Relaxed structures: ScZnRhO4

Biaxial strain was applied to ScZnRhO4 in the (100) plane. Positive strain is tensile. Indices refer to the conventional cell of the ordered crystal (Imma). The atoms and the rest of the lattice relaxed, so that the only stress is the imposed one.

ScZnRhO4 (Imma), relaxed in r2SCAN+D3(BJ):
{"group": "Imma", "cell": {"a": 6.116, "b": 6.14, "c": 8.364}, "sites": [["O", "8h", 0, 0.0238, 0.2521], ["O", "8i", 0.2301, 0.25, 0.0035], ["Rh", "4c", 0.25, 0.25, 0.25], ["Sc", "4a", 0, 0, 0], ["Zn", "4e", 0, 0.25, 0.617]]}

ScZnRhO4 (Imma), -0.75% biaxial strain in the (100) plane, relaxed in r2SCAN:
{"group": "Imma", "cell": {"a": 6.11, "b": 6.17, "c": 8.343}, "sites": [["O", "8h", 0, 0.0205, 0.7529], ["O", "8i", 0.2253, 0.25, 0.0028], ["Rh", "4a", 0, 0, 0], ["Sc", "4d", 0.25, 0.25, 0.75], ["Zn", "4e", 0, 0.25, 0.3652]]}

ScZnRhO4 (Imma), -0.75% biaxial strain in the (100) plane, relaxed in PBEsol:
{"group": "Imma", "cell": {"a": 6.083, "b": 6.171, "c": 8.264}, "sites": [["O", "8h", 0, 0.0211, 0.752], ["O", "8i", 0.223, 0.25, 0.0048], ["Rh", "4a", 0, 0, 0], ["Sc", "4d", 0.25, 0.25, 0.75], ["Zn", "4e", 0, 0.25, 0.3638]]}

ScZnRhO4 (Imma), +0.75% biaxial strain in the (100) plane, relaxed in r2SCAN:
{"group": "Imma", "cell": {"a": 6.085, "b": 6.202, "c": 8.469}, "sites": [["O", "8h", 0, 0.023, 0.2501], ["O", "8i", 0.2307, 0.25, 0.0054], ["Rh", "4c", 0.25, 0.25, 0.25], ["Sc", "4a", 0, 0, 0], ["Zn", "4e", 0, 0.25, 0.6182]]}

ScZnRhO4 (Imma), +0.75% biaxial strain in the (100) plane, relaxed in PBEsol:
{"group": "Imma", "cell": {"a": 6.086, "b": 6.175, "c": 8.389}, "sites": [["O", "8h", 0, 0.0252, 0.252], ["O", "8i", 0.2299, 0.25, 0.0045], ["Rh", "4c", 0.25, 0.25, 0.25], ["Sc", "4a", 0, 0, 0], ["Zn", "4e", 0, 0.25, 0.6169]]}

ScZnRhO4 (Imma), +1.5% biaxial strain in the (100) plane, relaxed in r2SCAN:
{"group": "Imma", "cell": {"a": 6.045, "b": 6.248, "c": 8.532}, "sites": [["O", "8h", 0, 0.0222, 0.2489], ["O", "8i", 0.2312, 0.25, 0.0065], ["Rh", "4c", 0.25, 0.25, 0.25], ["Sc", "4a", 0, 0, 0], ["Zn", "4e", 0, 0.25, 0.6194]]}

ScZnRhO4 (Imma), +1.5% biaxial strain in the (100) plane, relaxed in PBEsol:
{"group": "Imma", "cell": {"a": 6.044, "b": 6.221, "c": 8.451}, "sites": [["O", "8h", 0, 0.0244, 0.2507], ["O", "8i", 0.2305, 0.25, 0.0057], ["Rh", "4c", 0.25, 0.25, 0.25], ["Sc", "4a", 0, 0, 0], ["Zn", "4e", 0, 0.25, 0.6182]]}

ScZnRhO4 (Imma), +1.5% biaxial strain in the (100) plane, relaxed in r2SCAN+D3(BJ):
{"group": "Imma", "cell": {"a": 6.031, "b": 6.232, "c": 8.49}, "sites": [["O", "8h", 0, 0.0221, 0.2495], ["O", "8i", 0.2312, 0.25, 0.006], ["Rh", "4c", 0.25, 0.25, 0.25], ["Sc", "4a", 0, 0, 0], ["Zn", "4e", 0, 0.25, 0.6198]]}

ScZnRhO4 (Imma), +1.5% biaxial strain in the (100) plane, other dimensions held, relaxed in r2SCAN:
{"group": "Imma", "cell": {"a": 6.128, "b": 6.248, "c": 8.532}, "sites": [["O", "8h", 0, 0.0239, 0.2494], ["O", "8i", 0.2301, 0.25, 0.006], ["Rh", "4c", 0.25, 0.25, 0.25], ["Sc", "4a", 0, 0, 0], ["Zn", "4e", 0, 0.25, 0.6173]]}

ScZnRhO4 (Imma), +1.5% biaxial strain in the (100) plane, other dimensions held, relaxed in PBEsol:
{"group": "Imma", "cell": {"a": 6.128, "b": 6.221, "c": 8.451}, "sites": [["O", "8h", 0, 0.0262, 0.2513], ["O", "8i", 0.2294, 0.25, 0.0052], ["Rh", "4c", 0.25, 0.25, 0.25], ["Sc", "4a", 0, 0, 0], ["Zn", "4e", 0, 0.25, 0.6159]]}
